Relaxed structures: PbSbAsO6

Biaxial strain was applied to PbSbAsO6 in the (0001) plane. Positive strain is tensile. The atoms and the rest of the lattice relaxed, so that the only stress is the imposed one.

PbSbAsO6 (P312), relaxed in WC (SIESTA):
{"group": "P312", "cell": {"a": 5.204, "c": 5.37}, "sites": [["As", "1b", 0, 0, 0.5], ["O", "6l", 0.3128, 0.0404, 0.2934], ["Pb", "1c", "1/3", "2/3", 0], ["Sb", "1f", "2/3", "1/3", 0.5]]}

PbSbAsO6 (P312), -1% biaxial strain in the (0001) plane, relaxed in PBE (VASP):
{"group": "P312", "cell": {"a": 5.135, "c": 5.558}, "sites": [["As", "1b", 0, 0, 0.5], ["O", "6l", 0.3139, 0.0367, 0.3037], ["Pb", "1c", "1/3", "2/3", 0], ["Sb", "1f", "2/3", "1/3", 0.5]]}

PbSbAsO6 (P312), -1% biaxial strain in the (0001) plane, relaxed in WC (SIESTA):
{"group": "P312", "cell": {"a": 5.152, "c": 5.432}, "sites": [["As", "1b", 0, 0, 0.5], ["O", "6l", 0.3127, 0.0382, 0.2953], ["Pb", "1c", "1/3", "2/3", 0], ["Sb", "1f", "2/3", "1/3", 0.5]]}

PbSbAsO6 (P312), +1% biaxial strain in the (0001) plane, relaxed in PBE (VASP):
{"group": "P312", "cell": {"a": 5.238, "c": 5.455}, "sites": [["As", "1b", 0, 0, 0.5], ["O", "6l", 0.314, 0.0404, 0.3013], ["Pb", "1c", "1/3", "2/3", 0], ["Sb", "1f", "2/3", "1/3", 0.5]]}

PbSbAsO6 (P312), +1% biaxial strain in the (0001) plane, relaxed in WC (SIESTA):
{"group": "P312", "cell": {"a": 5.256, "c": 5.31}, "sites": [["As", "1b", 0, 0, 0.5], ["O", "6l", 0.3129, 0.042, 0.2918], ["Pb", "1c", "1/3", "2/3", 0], ["Sb", "1f", "2/3", "1/3", 0.5]]}

PbSbAsO6 (P312), +2% biaxial strain in the (0001) plane, relaxed in PBE (VASP):
{"group": "P312", "cell": {"a": 5.29, "c": 5.403}, "sites": [["As", "1b", 0, 0, 0.5], ["O", "6l", 0.3141, 0.0419, 0.3], ["Pb", "1c", "1/3", "2/3", 0], ["Sb", "1f", "2/3", "1/3", 0.5]]}

PbSbAsO6 (P312), +2% biaxial strain in the (0001) plane, relaxed in WC (SIESTA):
{"group": "P312", "cell": {"a": 5.308, "c": 5.253}, "sites": [["As", "1b", 0, 0, 0.5], ["O", "6l", 0.3129, 0.0434, 0.2902], ["Pb", "1c", "1/3", "2/3", 0], ["Sb", "1f", "2/3", "1/3", 0.5]]}

PbSbAsO6 (P312), +2% biaxial strain in the (0001) plane, other dimensions held, relaxed in PBE (VASP):
{"group": "P312", "cell": {"a": 5.29, "c": 5.505}, "sites": [["As", "1b", 0, 0, 0.5], ["O", "6l", 0.3141, 0.0414, 0.3031], ["Pb", "1c", "1/3", "2/3", 0], ["Sb", "1f", "2/3", "1/3", 0.5]]}

PbSbAsO6 (P312), +2% biaxial strain in the (0001) plane, other dimensions held, relaxed in WC (SIESTA):
{"group": "P312", "cell": {"a": 5.308, "c": 5.371}, "sites": [["As", "1b", 0, 0, 0.5], ["O", "6l", 0.313, 0.0424, 0.2942], ["Pb", "1c", "1/3", "2/3", 0], ["Sb", "1f", "2/3", "1/3", 0.5]]}
